Relaxed structures: Na2YAgI5Br

In Na2YAgI5Br, every Ag atom was replaced by Li, K, Cu or Au. Each began in the structure of Na2YAgI5Br, and the atoms and the lattice relaxed within its symmetry.

Na2YAgI5Br (P1), relaxed in HSE06:
10
Lattice="3.7929 2.3801 7.3639 -4.0245 2.3912 7.485 -0.1062 -4.3753 7.301" pbc="T T T"
Y -0.084 0.011 4.318
Na -0.167 -4.237 7.269
I 0.955 -2.214 9.664
I 1.335 2.389 9.677
I -2.83 0.423 9.785
Na -0.099 0.196 11.593
Br 2.482 0.354 13.042
I -1.384 -2.169 13.243
I -1.577 2.371 13.376
Ag -0.293 0.324 17.314

Na2YAgI5Br (P1), relaxed in r2SCAN+D3(BJ)-ATM:
10
Lattice="3.7518 2.3604 7.1015 -3.9683 2.3559 7.2168 -0.1122 -4.3216 7.0389" pbc="T T T"
Y -0.082 0.011 4.167
Na -0.175 -4.19 7.008
I 0.925 -2.138 9.258
I 1.295 2.328 9.266
I -2.741 0.39 9.384
Na -0.085 0.195 11.178
Br 2.419 0.362 12.651
I -1.373 -2.108 12.825
I -1.519 2.327 12.953
Ag -0.289 0.32 16.678

Na2YLiI5Br (P1), relaxed in PBEsol:
10
Lattice="3.652 2.2858 7.468 -3.8307 2.2781 7.5754 -0.0965 -4.1387 7.3816" pbc="T T T"
Y -0.059 0.021 4.076
Na -0.199 -3.977 7.538
I 1.13 -2.031 9.678
I -2.738 0.251 9.764
I 1.165 2.486 9.761
Na -0.092 0.201 11.508
Br 2.523 0.133 12.906
I -1.451 -2.062 13.221
I -1.409 2.404 13.33
Li -0.233 0.394 18.847

Na2YLiI5Br (P1), relaxed in r2SCAN:
10
Lattice="3.7172 2.3176 7.4751 -3.8859 2.305 7.5779 -0.0958 -4.2147 7.3933" pbc="T T T"
Y -0.059 0.015 4.108
Na -0.194 -4.061 7.527
I 1.124 -2.079 9.688
I -2.76 0.26 9.775
I 1.21 2.488 9.763
Na -0.078 0.194 11.532
Br 2.557 0.14 12.944
I -1.455 -2.096 13.252
I -1.429 2.411 13.363
Li -0.229 0.392 18.787

Na2YLiI5Br (P1), relaxed in r2SCAN+D3(BJ)-ATM:
10
Lattice="3.6856 2.2989 7.3396 -3.8453 2.285 7.437 -0.0924 -4.1764 7.2566" pbc="T T T"
Y -0.056 0.018 4.029
Na -0.19 -4.026 7.385
I 1.131 -2.043 9.474
I -2.721 0.238 9.565
I 1.185 2.473 9.551
Na -0.074 0.195 11.311
Br 2.513 0.149 12.738
I -1.42 -2.061 13.045
I -1.4 2.374 13.15
Li -0.22 0.384 18.451

Na2YKI5Br (P1), relaxed in PBEsol:
10
Lattice="3.8241 2.4381 7.3662 -4.1303 2.44 7.5283 -0.1513 -4.3704 7.2897" pbc="T T T"
Y -0.106 0.04 4.099
Na -0.21 -4.23 7.365
I 0.522 -2.042 9.56
I 1.383 2.128 9.585
I -2.661 0.755 9.722
Na -0.149 0.253 11.692
Br 2.663 0.293 12.83
I -1.582 -2.252 13.126
I -1.704 2.602 13.279
K -0.415 0.419 18.169

Na2YKI5Br (P1), relaxed in r2SCAN:
10
Lattice="3.8726 2.4733 7.4172 -4.185 2.4683 7.5839 -0.1603 -4.4189 7.3391" pbc="T T T"
Y -0.107 0.042 4.138
Na -0.228 -4.278 7.41
I 0.563 -2.083 9.615
I 1.396 2.205 9.654
I -2.74 0.737 9.787
Na -0.155 0.26 11.716
Br 2.671 0.316 12.932
I -1.586 -2.25 13.221
I -1.72 2.607 13.379
K -0.432 0.432 18.343

Na2YKI5Br (P1), relaxed in r2SCAN+D3(BJ)-ATM:
10
Lattice="3.8348 2.4533 7.2811 -4.1423 2.4412 7.4463 -0.164 -4.377 7.2051" pbc="T T T"
Y -0.107 0.045 4.058
Na -0.226 -4.244 7.258
I 0.568 -2.048 9.401
I 1.364 2.197 9.437
I -2.708 0.7 9.582
Na -0.152 0.261 11.504
Br 2.609 0.325 12.727
I -1.556 -2.205 13.018
I -1.692 2.55 13.175
K -0.434 0.424 18.025

Na2YCuI5Br (P1), relaxed in PBEsol:
10
Lattice="3.6958 2.2852 7.1553 -3.866 2.3029 7.243 -0.07 -4.2671 7.0987" pbc="T T T"
Y -0.058 0 4.229
I 1.164 -2.219 9.371
I 1.269 2.472 9.388
I -2.806 0.238 9.453
Na -0.069 0.151 11.124
Br 2.342 0.334 12.737
I -1.209 -2.08 12.964
I -1.456 2.167 13.058
Na 3.546 -1.839 14.194
Cu -0.204 0.273 16.71

Na2YCuI5Br (P1), relaxed in r2SCAN:
10
Lattice="3.7391 2.3064 7.2802 -3.8969 2.3182 7.3638 -0.0688 -4.3049 7.221" pbc="T T T"
Y -0.057 -0.004 4.286
I 1.168 -2.216 9.536
I -2.8 0.227 9.622
I 1.277 2.467 9.558
Na -0.051 0.148 11.356
Br 2.407 0.311 12.937
I -1.254 -2.11 13.153
I -1.452 2.229 13.243
Na 3.588 -1.848 14.478
Cu -0.198 0.268 17.002

Na2YCuI5Br (P1), relaxed in r2SCAN+D3(BJ)-ATM:
10
Lattice="3.72 2.291 7.1468 -3.8612 2.298 7.222 -0.0648 -4.2762 7.0868" pbc="T T T"
Y -0.054 -0.007 4.208
I 1.154 -2.182 9.334
I -2.744 0.215 9.415
I 1.267 2.425 9.354
Na -0.038 0.144 11.145
Br 2.383 0.315 12.742
I -1.232 -2.085 12.936
I -1.42 2.207 13.017
Na 3.574 -1.839 14.21
Cu -0.183 0.261 16.656

Na2YAuI5Br (P1), relaxed in PBEsol:
10
Lattice="3.7407 2.3201 7.0957 -3.9278 2.3194 7.1953 -0.094 -4.3251 7.0491" pbc="T T T"
Y -0.071 -0.004 4.214
I 1.008 -2.232 9.287
I 1.327 2.366 9.286
I -2.771 0.33 9.379
Na -0.072 0.156 11.126
Br 2.376 0.369 12.676
I -1.249 -2.124 12.88
I -1.521 2.187 12.991
Na 3.578 -1.876 14.018
Au -0.251 0.27 16.541

Na2YAuI5Br (P1), relaxed in r2SCAN:
10
Lattice="3.7865 2.3458 7.2317 -3.9568 2.3383 7.3253 -0.0916 -4.3586 7.1776" pbc="T T T"
Y -0.069 -0.006 4.276
I 1.009 -2.222 9.461
I 1.335 2.371 9.48
I -2.758 0.327 9.562
Na -0.05 0.156 11.371
Br 2.45 0.339 12.877
I -1.297 -2.149 13.078
I -1.506 2.263 13.179
Na 3.622 -1.881 14.337
Au -0.248 0.287 16.855

Na2YAuI5Br (P1), relaxed in r2SCAN+D3(BJ)-ATM:
10
Lattice="3.7736 2.3354 7.0992 -3.914 2.3156 7.1796 -0.0875 -4.3288 7.0407" pbc="T T T"
Y -0.064 -0.01 4.197
I 0.997 -2.189 9.254
I 1.336 2.336 9.276
I -2.691 0.314 9.351
Na -0.023 0.152 11.154
Br 2.431 0.351 12.686
I -1.268 -2.12 12.858
I -1.464 2.237 12.949
Na 3.61 -1.871 14.062
Au -0.227 0.291 16.509

Na2YKI5Br (P1), held on the lattice of Na2YAgI5Br, relaxed in HSE06:
10
Lattice="3.7921 2.3802 7.3663 -4.0249 2.3915 7.4881 -0.1067 -4.3744 7.3033" pbc="T T T"
Y -0.082 0.019 4.084
Na -0.177 -4.231 7.361
I 0.615 -2.083 9.524
I 1.375 2.086 9.545
I -2.58 0.66 9.641
Na -0.099 0.193 11.633
Br 2.615 0.258 12.876
I -1.439 -2.239 13.159
I -1.595 2.465 13.275
K -0.303 0.329 18.221

Na2YKI5Br (P1), held on the lattice of Na2YAgI5Br, relaxed in PBEsol:
10
Lattice="3.7098 2.3438 7.1252 -3.9705 2.3492 7.2619 -0.1253 -4.31 7.076" pbc="T T T"
Y -0.091 0.025 3.934
Na -0.189 -4.173 7.112
I 0.579 -2.02 9.178
I 1.293 2.044 9.187
I -2.54 0.618 9.308
Na -0.122 0.19 11.292
Br 2.531 0.263 12.496
I -1.426 -2.205 12.802
I -1.595 2.399 12.917
K -0.342 0.313 17.668

Na2YKI5Br (P1), held on the lattice of Na2YAgI5Br, relaxed in r2SCAN:
10
Lattice="3.7689 2.3757 7.2401 -4.0054 2.3783 7.3652 -0.116 -4.3483 7.1775" pbc="T T T"
Y -0.083 0.024 4.007
Na -0.184 -4.213 7.218
I 0.645 -2.058 9.314
I 1.333 2.121 9.344
I -2.588 0.609 9.448
Na -0.102 0.2 11.402
Br 2.558 0.277 12.69
I -1.416 -2.194 12.972
I -1.581 2.419 13.093
K -0.319 0.334 17.981

Na2YKI5Br (P1), held on the lattice of Na2YAgI5Br, relaxed in r2SCAN+D3(BJ)-ATM:
10
Lattice="3.7527 2.3607 7.0995 -3.9678 2.3552 7.2144 -0.1124 -4.3216 7.0369" pbc="T T T"
Y -0.077 0.024 3.926
Na -0.179 -4.196 7.06
I 0.676 -2.044 9.094
I 1.319 2.128 9.129
I -2.566 0.563 9.227
Na -0.088 0.196 11.154
Br 2.52 0.293 12.48
I -1.373 -2.158 12.745
I -1.55 2.363 12.865
K -0.303 0.325 17.659
